Crystal record: Mg4MnO5 (R-3m)

The starting structure is that of Mg4FeO5 (C2/m), with Fe replaced by Mn.

PBE: plane-wave DFT (VASP), gave the structure
PBEsol+U: local-orbital DFT (SIESTA; U = 4 eV on Mn 3d), at the PBE geometry
MACE-MPA-0: machine-learned potential, relaxed for itself

Computing times, on virtual CPUs of a shared server
Method | k-points | One run
PBE (VASP) | 10×10×10 | not given
PBEsol+U (SIESTA) | 10×10×10 | 3.4 min on 4 CPUs
MS2 (VASP) | 10×10×10 | not given
MACE-MPA-0 | n/a | under 1 s on 1 CPU
One run is the wall time to compute the 10-atom cell from scratch, at fixed geometry with those k-points, plus any analysis of its bands, orbitals and charges, which differs between methods.

The formation energy's elemental references include antiferromagnetic fcc Mn. The spins were started parallel, and another order may lie lower.

The crystal is trigonal (R-3m). Its primitive cell in fractional coordinates:
a, b, c = 3.034, 3.034, 12.561 Å; α, β, γ = 96.94°, 96.94°, 60°
O 0.5 0 0.5
O 0.7031 0.2031 0.1092
O 0.2969 0.7969 0.8908
O 0.1012 0.6012 0.3036
O 0.8988 0.3988 0.6964
Mg 0.5983 0.0983 0.7948
Mg 0.4017 0.9017 0.2052
Mg 0.1994 0.6994 0.5982
Mg 0.8006 0.3006 0.4018
Mn 0 0.5 0

Mg has 6 O at 2.12 to 2.14 Å; Mn has 6 O at 2.22 Å.

Property | Method and value
Band gap (eV) | PBE gives 0.91, PBEsol+U gives 2.50
Formation energy (eV/atom) | PBE gives −2.429
Spin moment per atom (μB) | PBE gives 0.50, PBEsol+U gives 0.50
Volume per atom (Å³) | PBE gives 9.92, MACE-MPA-0 gives 10.11
Bulk modulus (GPa) | MACE-MPA-0 gives 147
Harmonic-mean electron mass (m_e) | PBE gives 1.650, PBEsol+U gives 0.335

In PBE the valence edge is mainly Mn d and O p; the conduction edge is mainly Mn d.

At 0 K, MACE-MPA-0 finds no imaginary vibration in a supercell of 40 atoms.